Ta2PdAu3 (P4mm)

Ta2PdAu3 was modelled from Zr2PdAu3 (P4mm) by replacing Zr by Ta.

Method
We optimised the atoms and lattice with plane-wave r2SCAN in our DFT code, keeping the symmetry. For comparison we relaxed it with the hybrid HSE06 (our DFT code) and PBEsol (our DFT code).

Computing times, on virtual CPUs of a shared AMD EPYC server
Method | k-points | One run
r2SCAN (our DFT code) | 11×11×5 | 74 s on 1 CPU
r2SCAN (VASP) | 11×11×5 | not given
PBEsol (our DFT code) | 11×11×5 | 35 s on 1 CPU
OFR2 (VASP) | 11×11×5 | not given
r2SCAN+SOC (our DFT code) | 11×11×5 | 2.2 min on 1 CPU
HSE06 (our DFT code) | 9×9×4 | 56 s on 4 CPUs
One run is the wall time to compute the 6-atom cell from scratch, at fixed geometry with those k-points, plus any analysis of its bands, orbitals and charges, which differs between methods.

A machine-learned potential finds that this structure, once disturbed, distorts and gains at least 53 meV per atom. HSE06 tends to make a metal's bands too wide and its moments too large, so a GGA is often nearer to measurement. The density of states is a broadened average over interpolated bands, and can be 20% or more from the value at the Fermi level itself.

Structure
The crystal is tetragonal (P4mm). Its primitive cell in JSON:
{"lattice_angstrom": [[3.4215, 0.0, 0.0], [0.0, 3.4215, 0.0], [0.0, 0.0, 8.6425]], "species": ["Ta", "Ta", "Pd", "Au", "Au", "Au"], "fractional": [[0.0, 0.0, 0.0009], [0.5, 0.5, 0.4895], [0.0, 0.0, 0.3278], [0.0, 0.0, 0.6597], [0.5, 0.5, 0.1688], [0.5, 0.5, 0.828]]}

Stability
At 0 K, r2SCAN finds no imaginary vibration at the zone centre, though PBEsol finds it unstable against strain.

Properties
Method | Formation energy (eV/atom) | Volume per atom (Å³) | Density of states at E_F (states/eV per atom) | Highest phonon at Γ (cm⁻¹)
r2SCAN | −0.127 | 16.86 | 0.58 | 171
HSE06 | −0.150 | 16.80 | 0.39 | 177
PBEsol | −0.173 | 16.57 | 0.63 | 173

It has no band gap in r2SCAN, and the states at the Fermi level are mainly Ta d. It has none in HSE06 either. The force field EAM has no result, as its cell changes shape by over a third as it relaxes.